Relaxed structures: BeCdSi2As4

In BeCdSi2As4, every Si atom was replaced by Ge or Sn. Each began in the structure of BeCdSi2As4, and the atoms and the lattice relaxed within its symmetry.

BeCdSi2As4 (I-4), relaxed in LDA (GPAW):
{"group": "I-4", "cell": {"a": 5.521, "c": 10.835}, "sites": [["As", "8g", 0.2262, 0.2573, 0.1149], ["Be", "2a", 0, 0, 0], ["Cd", "2d", 0, 0.5, 0.75], ["Si", "2b", 0, 0, 0.5], ["Si", "2c", 0, 0.5, 0.25]]}

BeCdGe2As4 (I-4), relaxed in LDA (GPAW):
{"group": "I-4", "cell": {"a": 5.583, "c": 11.088}, "sites": [["As", "8g", 0.2255, 0.2454, 0.1152], ["Be", "2a", 0, 0, 0], ["Cd", "2d", 0, 0.5, 0.75], ["Ge", "2b", 0, 0, 0.5], ["Ge", "2c", 0, 0.5, 0.25]]}

BeCdSn2As4 (I-4), relaxed in LDA (GPAW):
{"group": "I-4", "cell": {"a": 5.751, "c": 11.614}, "sites": [["As", "8g", 0.2215, 0.7756, 0.8852], ["Be", "2a", 0, 0, 0], ["Cd", "2d", 0, 0.5, 0.75], ["Sn", "2b", 0, 0, 0.5], ["Sn", "2c", 0, 0.5, 0.25]]}

BeCdGe2As4 (I-4), held on the lattice of BeCdSi2As4, relaxed in r2SCAN (VASP):
{"group": "I-4", "cell": {"a": 5.599, "c": 10.93}, "sites": [["As", "8g", 0.2243, 0.2491, 0.1145], ["Be", "2a", 0, 0, 0], ["Cd", "2d", 0, 0.5, 0.75], ["Ge", "2b", 0, 0, 0.5], ["Ge", "2c", 0, 0.5, 0.25]]}

BeCdGe2As4 (I-4), held on the lattice of BeCdSi2As4, relaxed in PBEsol (VASP):
{"group": "I-4", "cell": {"a": 5.576, "c": 10.921}, "sites": [["As", "8g", 0.2239, 0.2461, 0.1143], ["Be", "2a", 0, 0, 0], ["Cd", "2d", 0, 0.5, 0.75], ["Ge", "2b", 0, 0, 0.5], ["Ge", "2c", 0, 0.5, 0.25]]}

BeCdGe2As4 (I-4), held on the lattice of BeCdSi2As4, relaxed in LDA (GPAW):
{"group": "I-4", "cell": {"a": 5.521, "c": 10.835}, "sites": [["As", "8g", 0.2245, 0.2447, 0.1146], ["Be", "2a", 0, 0, 0], ["Cd", "2d", 0, 0.5, 0.75], ["Ge", "2b", 0, 0, 0.5], ["Ge", "2c", 0, 0.5, 0.25]]}
